Relaxed structures: Mo4Se3Te5

Hydrostatic pressure was applied to Mo4Se3Te5. The atoms and the lattice relaxed at each pressure.

Mo4Se3Te5 (Pm), at 2 GPa, relaxed in r2SCAN+D3(BJ) (VASP):
{"group": "Pm", "cell": {"a": 6.13, "b": 3.397, "c": 13.163, "beta": 93.02}, "sites": [["Mo", "1a", 0.2045, 0, 0.99], ["Mo", "1a", 0.6697, 0, 0.5084], ["Mo", "1b", 0.2958, 0.5, 0.5203], ["Mo", "1b", 0.8342, 0.5, 0.9751], ["Se", "1a", 0.9234, 0, 0.8427], ["Se", "1b", 0.4312, 0.5, 0.8896], ["Se", "1b", 0.9177, 0.5, 0.6091], ["Te", "1a", 0.0418, 0, 0.3962], ["Te", "1a", 0.4189, 0, 0.6705], ["Te", "1a", 0.6043, 0, 0.1001], ["Te", "1b", 0.1121, 0.5, 0.1394], ["Te", "1b", 0.5464, 0.5, 0.3586]]}

Mo4Se3Te5 (Pm), at 2 GPa, relaxed in rev-vdW-DF2 (VASP):
{"group": "Pm", "cell": {"a": 6.148, "b": 3.394, "c": 13.123, "beta": 92.88}, "sites": [["Mo", "1a", 0.2047, 0, 0.9907], ["Mo", "1a", 0.6688, 0, 0.5079], ["Mo", "1b", 0.2951, 0.5, 0.5199], ["Mo", "1b", 0.8348, 0.5, 0.9752], ["Se", "1a", 0.9261, 0, 0.8409], ["Se", "1b", 0.4331, 0.5, 0.8895], ["Se", "1b", 0.9174, 0.5, 0.6097], ["Te", "1a", 0.0415, 0, 0.3951], ["Te", "1a", 0.4185, 0, 0.672], ["Te", "1a", 0.6041, 0, 0.1011], ["Te", "1b", 0.1103, 0.5, 0.142], ["Te", "1b", 0.5456, 0.5, 0.356]]}

Mo4Se3Te5 (Pm), at 4 GPa, relaxed in r2SCAN+D3(BJ) (VASP):
{"group": "Pm", "cell": {"a": 6.1, "b": 3.377, "c": 12.901, "beta": 93.36}, "sites": [["Mo", "1a", 0.2055, 0, 0.9909], ["Mo", "1a", 0.6688, 0, 0.5079], ["Mo", "1b", 0.2944, 0.5, 0.5196], ["Mo", "1b", 0.8348, 0.5, 0.9752], ["Se", "1a", 0.9236, 0, 0.8401], ["Se", "1b", 0.4313, 0.5, 0.8888], ["Se", "1b", 0.9186, 0.5, 0.6106], ["Te", "1a", 0.0387, 0, 0.3935], ["Te", "1a", 0.4195, 0, 0.6728], ["Te", "1a", 0.607, 0, 0.1025], ["Te", "1b", 0.1136, 0.5, 0.1432], ["Te", "1b", 0.5442, 0.5, 0.3549]]}

Mo4Se3Te5 (Pm), at 4 GPa, relaxed in rev-vdW-DF2 (VASP):
{"group": "Pm", "cell": {"a": 6.117, "b": 3.373, "c": 12.874, "beta": 93.4}, "sites": [["Mo", "1a", 0.2045, 0, 0.9918], ["Mo", "1a", 0.6694, 0, 0.5073], ["Mo", "1b", 0.295, 0.5, 0.519], ["Mo", "1b", 0.8339, 0.5, 0.9754], ["Se", "1a", 0.9243, 0, 0.8384], ["Se", "1b", 0.4311, 0.5, 0.8888], ["Se", "1b", 0.9204, 0.5, 0.6111], ["Te", "1a", 0.0388, 0, 0.3924], ["Te", "1a", 0.4213, 0, 0.674], ["Te", "1a", 0.6064, 0, 0.1036], ["Te", "1b", 0.1113, 0.5, 0.1458], ["Te", "1b", 0.5437, 0.5, 0.3523]]}

Mo4Se3Te5 (Pm), at 8 GPa, relaxed in r2SCAN+D3(BJ) (VASP):
{"group": "Pm", "cell": {"a": 6.047, "b": 3.341, "c": 12.542, "beta": 93.98}, "sites": [["Mo", "1a", 0.2061, 0, 0.9926], ["Mo", "1a", 0.6688, 0, 0.5071], ["Mo", "1b", 0.2934, 0.5, 0.5183], ["Mo", "1b", 0.8342, 0.5, 0.9755], ["Se", "1a", 0.9226, 0, 0.8364], ["Se", "1b", 0.4296, 0.5, 0.8877], ["Se", "1b", 0.9217, 0.5, 0.6126], ["Te", "1a", 0.0346, 0, 0.3897], ["Te", "1a", 0.4223, 0, 0.6758], ["Te", "1a", 0.6106, 0, 0.106], ["Te", "1b", 0.1146, 0.5, 0.1486], ["Te", "1b", 0.5414, 0.5, 0.3497]]}

Mo4Se3Te5 (Pm), at 8 GPa, relaxed in rev-vdW-DF2 (VASP):
{"group": "Pm", "cell": {"a": 6.063, "b": 3.336, "c": 12.532, "beta": 94.21}, "sites": [["Mo", "1a", 0.2041, 0, 0.9936], ["Mo", "1a", 0.6708, 0, 0.5065], ["Mo", "1b", 0.2951, 0.5, 0.5176], ["Mo", "1b", 0.8318, 0.5, 0.9757], ["Se", "1a", 0.9214, 0, 0.8349], ["Se", "1b", 0.4272, 0.5, 0.8878], ["Se", "1b", 0.9256, 0.5, 0.6132], ["Te", "1a", 0.0349, 0, 0.3886], ["Te", "1a", 0.4263, 0, 0.6767], ["Te", "1a", 0.6095, 0, 0.1071], ["Te", "1b", 0.1119, 0.5, 0.1512], ["Te", "1b", 0.5411, 0.5, 0.3472]]}
